Tetragonal Mg2ZrPt3 from first principles

This crystal was derived from Mg2TaPt3 (P4/mmm) by replacing Ta by Zr.

How was it computed?
Structure relaxed by r2SCAN in our DFT code. Relaxed separately: PBEsol (our DFT code).

Computing times, on virtual CPUs of a shared AMD EPYC server
Method | k-points | One run
r2SCAN (our DFT code) | 14×14×4 | 70 s on 1 CPU
PBEsol (our DFT code) | 14×14×4 | 47 s on 1 CPU
mBEEF (VASP) | 14×14×4 | not given
r2SCAN+SOC (our DFT code) | 14×14×4 | 2.6 min on 2 CPUs
HSE06 (our DFT code) | 11×11×3 | 46 s on 4 CPUs
One run is the wall time to compute the 6-atom cell from scratch, at fixed geometry with those k-points, plus any analysis of its bands, orbitals and charges, which differs between methods.

The plasma energy is the unscreened one, from the bands' slopes on the Fermi surface, which was sampled on a fine grid of its own, and not on the k-mesh. It is not the plasmon's energy, which is shifted by transitions between bands. Among metals that have been measured, Drude fits to optical data mostly come within 10% of such values for simple and noble metals. They are up to about 40% lower for transition metals and their compounds, and lower still for strongly correlated ones. The mean over directions is a root mean square. Spin-orbit coupling can matter with Pt: in tests on metals with 5d elements, it lowered the plasma energy by 5% typically and 17% at most. The resistivity is only the part that phonons cause in a perfect, ordered crystal, by the Boltzmann equation with harmonic phonons and no thermal expansion. In tests, half of 74 compounds measured 1.1 to 2 times r2SCAN's value, or 1.2 to 2.1 times PBEsol's, in part from their defects. A quarter measured more, carbides often several times as much, and a few about a third less than was computed. Spin-orbit coupling is left out, and can matter with Pt: in tests with Ta, W, Re, Ir and Pt, leaving it out put the resistivity 4 to 36% low. The mean over directions is the inverse of the mean conductivity, and is near a polycrystal's value.

Where are the atoms?
data_Mg2ZrPt3
_symmetry_space_group_name_H-M 'P4/mmm'
_symmetry_Int_Tables_number 123
_cell_length_a 3.055
_cell_length_b 3.055
_cell_length_c 10.551
_cell_angle_alpha 90
_cell_angle_beta 90
_cell_angle_gamma 90
loop_
_atom_site_label
_atom_site_fract_x
_atom_site_fract_y
_atom_site_fract_z
Mg1 0 0 0.3428
Zr1 0 0 0
Pt1 0.5 0.5 0.5
Pt2 0.5 0.5 0.1792

What does the calculation predict?
Property | r2SCAN | PBEsol
Formation energy (eV/atom) | −0.952 | −0.872
Volume per atom (Å³) | 16.41 | 16.13
Resistivity from phonons at 300 K (mean over directions), in μΩ cm | n/a | 15.16
Drude plasma energy (mean over directions), in eV | 5.17 | 5.32

It has no band gap in r2SCAN, and the states at the Fermi level are mainly Zr d and Pt d. It has none in HSE06 either.

What is known of its stability?
At 0 K, PBEsol finds no imaginary vibration in a supercell of 300 atoms.